Relaxed structures: Y6ScGaN8

Biaxial strain was applied to Y6ScGaN8 in the (001) plane. Positive strain is tensile. Indices refer to the conventional cell of the ordered crystal (P2/m). On the hexagonal axes of the simpler crystal in which Sc and Ga aren't told apart, (001) is of the type {0001}. The atoms and the rest of the lattice relaxed, so that the only stress is the imposed one.

Y6ScGaN8 (P2/m), -2.4% biaxial strain in the (001) plane, relaxed in PBEsol (Quantum ESPRESSO):
{"group": "P2/m", "cell": {"a": 5.725, "b": 3.267, "c": 11.152, "beta": 99.12}, "sites": [["Ga", "1a", 0, 0, 0], ["N", "2m", 0.1269, 0, 0.3699], ["N", "2m", 0.386, 0, 0.1158], ["N", "2n", 0.1219, 0.5, 0.8918], ["N", "2n", 0.3725, 0.5, 0.6302], ["Sc", "1e", 0.5, 0.5, 0], ["Y", "1f", 0, 0.5, 0.5], ["Y", "1g", 0.5, 0, 0.5], ["Y", "2m", 0.246, 0, 0.7604], ["Y", "2n", 0.2516, 0.5, 0.239]]}

Y6ScGaN8 (P2/m), -1.2% biaxial strain in the (001) plane, relaxed in PBEsol (Quantum ESPRESSO):
{"group": "P2/m", "cell": {"a": 5.795, "b": 3.307, "c": 11.086, "beta": 99.25}, "sites": [["Ga", "1a", 0, 0, 0], ["N", "2m", 0.1268, 0, 0.3698], ["N", "2m", 0.3867, 0, 0.1161], ["N", "2n", 0.1221, 0.5, 0.8915], ["N", "2n", 0.3723, 0.5, 0.6301], ["Sc", "1e", 0.5, 0.5, 0], ["Y", "1f", 0, 0.5, 0.5], ["Y", "1g", 0.5, 0, 0.5], ["Y", "2m", 0.246, 0, 0.7602], ["Y", "2n", 0.2513, 0.5, 0.2387]]}

Y6ScGaN8 (P2/m), +1.2% biaxial strain in the (001) plane, relaxed in PBEsol (Quantum ESPRESSO):
{"group": "P2/m", "cell": {"a": 5.936, "b": 3.388, "c": 10.954, "beta": 99.52}, "sites": [["Ga", "1a", 0, 0, 0], ["N", "2m", 0.1265, 0, 0.3694], ["N", "2m", 0.388, 0, 0.1167], ["N", "2n", 0.1227, 0.5, 0.8908], ["N", "2n", 0.3719, 0.5, 0.6298], ["Sc", "1e", 0.5, 0.5, 0], ["Y", "1f", 0, 0.5, 0.5], ["Y", "1g", 0.5, 0, 0.5], ["Y", "2m", 0.2462, 0, 0.76], ["Y", "2n", 0.2505, 0.5, 0.238]]}

Y6ScGaN8 (P2/m), +2.4% biaxial strain in the (001) plane, relaxed in PBEsol (Quantum ESPRESSO):
{"group": "P2/m", "cell": {"a": 6.006, "b": 3.428, "c": 10.888, "beta": 99.67}, "sites": [["Ga", "1a", 0, 0, 0], ["N", "2m", 0.1263, 0, 0.3692], ["N", "2m", 0.3886, 0, 0.117], ["N", "2n", 0.123, 0.5, 0.8905], ["N", "2n", 0.3717, 0.5, 0.6297], ["Sc", "1e", 0.5, 0.5, 0], ["Y", "1f", 0, 0.5, 0.5], ["Y", "1g", 0.5, 0, 0.5], ["Y", "2m", 0.2464, 0, 0.7599], ["Y", "2n", 0.25, 0.5, 0.2377]]}

Y6ScGaN8 (P2/m), +2.4% biaxial strain in the (001) plane, other dimensions held, relaxed in PBEsol (Quantum ESPRESSO):
{"group": "P2/m", "cell": {"a": 6.006, "b": 3.428, "c": 11.027, "beta": 99.61}, "sites": [["Ga", "1a", 0, 0, 0], ["N", "2m", 0.1266, 0, 0.3694], ["N", "2m", 0.3896, 0, 0.1174], ["N", "2n", 0.1225, 0.5, 0.8903], ["N", "2n", 0.3715, 0.5, 0.6295], ["Sc", "1e", 0.5, 0.5, 0], ["Y", "1f", 0, 0.5, 0.5], ["Y", "1g", 0.5, 0, 0.5], ["Y", "2m", 0.2461, 0, 0.7595], ["Y", "2n", 0.2508, 0.5, 0.2381]]}
